Relaxed structures: Nb5Mo3

A uniaxial stress strained Nb5Mo3 along [001]. Positive strain is tensile. The atoms and the rest of the lattice relaxed, so that the only stress is the imposed one.

Nb5Mo3 (P4/mmm), relaxed in PBEsol (VASP):
{"group": "P4/mmm", "cell": {"a": 3.207, "c": 12.878}, "sites": [["Mo", "1b", 0, 0, 0.5], ["Mo", "2h", 0.5, 0.5, 0.1246], ["Nb", "1a", 0, 0, 0], ["Nb", "2g", 0, 0, 0.2449], ["Nb", "2h", 0.5, 0.5, 0.3781]]}

Nb5Mo3 (P4/mmm), relaxed in SOGGA (VASP):
{"group": "P4/mmm", "cell": {"a": 3.2, "c": 12.848}, "sites": [["Mo", "1b", 0, 0, 0.5], ["Mo", "2h", 0.5, 0.5, 0.1246], ["Nb", "1a", 0, 0, 0], ["Nb", "2g", 0, 0, 0.245], ["Nb", "2h", 0.5, 0.5, 0.3781]]}

Nb5Mo3 (P4/mmm), -0.8% uniaxial strain along [001], relaxed in r2SCAN (VASP):
{"group": "P4/mmm", "cell": {"a": 3.239, "c": 12.912}, "sites": [["Mo", "1b", 0, 0, 0.5], ["Mo", "2h", 0.5, 0.5, 0.1246], ["Nb", "1a", 0, 0, 0], ["Nb", "2g", 0, 0, 0.2445], ["Nb", "2h", 0.5, 0.5, 0.3785]]}

Nb5Mo3 (P4/mmm), -0.8% uniaxial strain along [001], relaxed in PBEsol (VASP):
{"group": "P4/mmm", "cell": {"a": 3.214, "c": 12.775}, "sites": [["Mo", "1b", 0, 0, 0.5], ["Mo", "2h", 0.5, 0.5, 0.1246], ["Nb", "1a", 0, 0, 0], ["Nb", "2g", 0, 0, 0.2452], ["Nb", "2h", 0.5, 0.5, 0.378]]}

Nb5Mo3 (P4/mmm), -0.8% uniaxial strain along [001], relaxed in SOGGA (VASP):
{"group": "P4/mmm", "cell": {"a": 3.207, "c": 12.745}, "sites": [["Mo", "1b", 0, 0, 0.5], ["Mo", "2h", 0.5, 0.5, 0.1246], ["Nb", "1a", 0, 0, 0], ["Nb", "2g", 0, 0, 0.2452], ["Nb", "2h", 0.5, 0.5, 0.3779]]}

Nb5Mo3 (P4/mmm), -1.6% uniaxial strain along [001], relaxed in r2SCAN (VASP):
{"group": "P4/mmm", "cell": {"a": 3.245, "c": 12.808}, "sites": [["Mo", "1b", 0, 0, 0.5], ["Mo", "2h", 0.5, 0.5, 0.1247], ["Nb", "1a", 0, 0, 0], ["Nb", "2g", 0, 0, 0.2448], ["Nb", "2h", 0.5, 0.5, 0.3783]]}

Nb5Mo3 (P4/mmm), -1.6% uniaxial strain along [001], relaxed in PBEsol (VASP):
{"group": "P4/mmm", "cell": {"a": 3.221, "c": 12.672}, "sites": [["Mo", "1b", 0, 0, 0.5], ["Mo", "2h", 0.5, 0.5, 0.1247], ["Nb", "1a", 0, 0, 0], ["Nb", "2g", 0, 0, 0.2454], ["Nb", "2h", 0.5, 0.5, 0.3778]]}

Nb5Mo3 (P4/mmm), -1.6% uniaxial strain along [001], relaxed in SOGGA (VASP):
{"group": "P4/mmm", "cell": {"a": 3.213, "c": 12.642}, "sites": [["Mo", "1b", 0, 0, 0.5], ["Mo", "2h", 0.5, 0.5, 0.1247], ["Nb", "1a", 0, 0, 0], ["Nb", "2g", 0, 0, 0.2455], ["Nb", "2h", 0.5, 0.5, 0.3778]]}

Nb5Mo3 (P4/mmm), -2.4% uniaxial strain along [001], relaxed in r2SCAN (VASP):
{"group": "P4/mmm", "cell": {"a": 3.252, "c": 12.704}, "sites": [["Mo", "1b", 0, 0, 0.5], ["Mo", "2h", 0.5, 0.5, 0.1247], ["Nb", "1a", 0, 0, 0], ["Nb", "2g", 0, 0, 0.245], ["Nb", "2h", 0.5, 0.5, 0.3781]]}

Nb5Mo3 (P4/mmm), -2.4% uniaxial strain along [001], relaxed in PBEsol (VASP):
{"group": "P4/mmm", "cell": {"a": 3.227, "c": 12.569}, "sites": [["Mo", "1b", 0, 0, 0.5], ["Mo", "2h", 0.5, 0.5, 0.1247], ["Nb", "1a", 0, 0, 0], ["Nb", "2g", 0, 0, 0.2457], ["Nb", "2h", 0.5, 0.5, 0.3777]]}

Nb5Mo3 (P4/mmm), -2.4% uniaxial strain along [001], relaxed in SOGGA (VASP):
{"group": "P4/mmm", "cell": {"a": 3.22, "c": 12.539}, "sites": [["Mo", "1b", 0, 0, 0.5], ["Mo", "2h", 0.5, 0.5, 0.1247], ["Nb", "1a", 0, 0, 0], ["Nb", "2g", 0, 0, 0.2458], ["Nb", "2h", 0.5, 0.5, 0.3776]]}

Nb5Mo3 (P4/mmm), -2.4% uniaxial strain along [001], other dimensions held, relaxed in r2SCAN (VASP):
{"group": "P4/mmm", "cell": {"a": 3.232, "c": 12.704}, "sites": [["Mo", "1b", 0, 0, 0.5], ["Mo", "2h", 0.5, 0.5, 0.1247], ["Nb", "1a", 0, 0, 0], ["Nb", "2g", 0, 0, 0.2451], ["Nb", "2h", 0.5, 0.5, 0.3781]]}

Nb5Mo3 (P4/mmm), -2.4% uniaxial strain along [001], other dimensions held, relaxed in PBEsol (VASP):
{"group": "P4/mmm", "cell": {"a": 3.207, "c": 12.569}, "sites": [["Mo", "1b", 0, 0, 0.5], ["Mo", "2h", 0.5, 0.5, 0.1247], ["Nb", "1a", 0, 0, 0], ["Nb", "2g", 0, 0, 0.2457], ["Nb", "2h", 0.5, 0.5, 0.3776]]}

Nb5Mo3 (P4/mmm), -2.4% uniaxial strain along [001], other dimensions held, relaxed in SOGGA (VASP):
{"group": "P4/mmm", "cell": {"a": 3.2, "c": 12.539}, "sites": [["Mo", "1b", 0, 0, 0.5], ["Mo", "2h", 0.5, 0.5, 0.1247], ["Nb", "1a", 0, 0, 0], ["Nb", "2g", 0, 0, 0.2458], ["Nb", "2h", 0.5, 0.5, 0.3776]]}
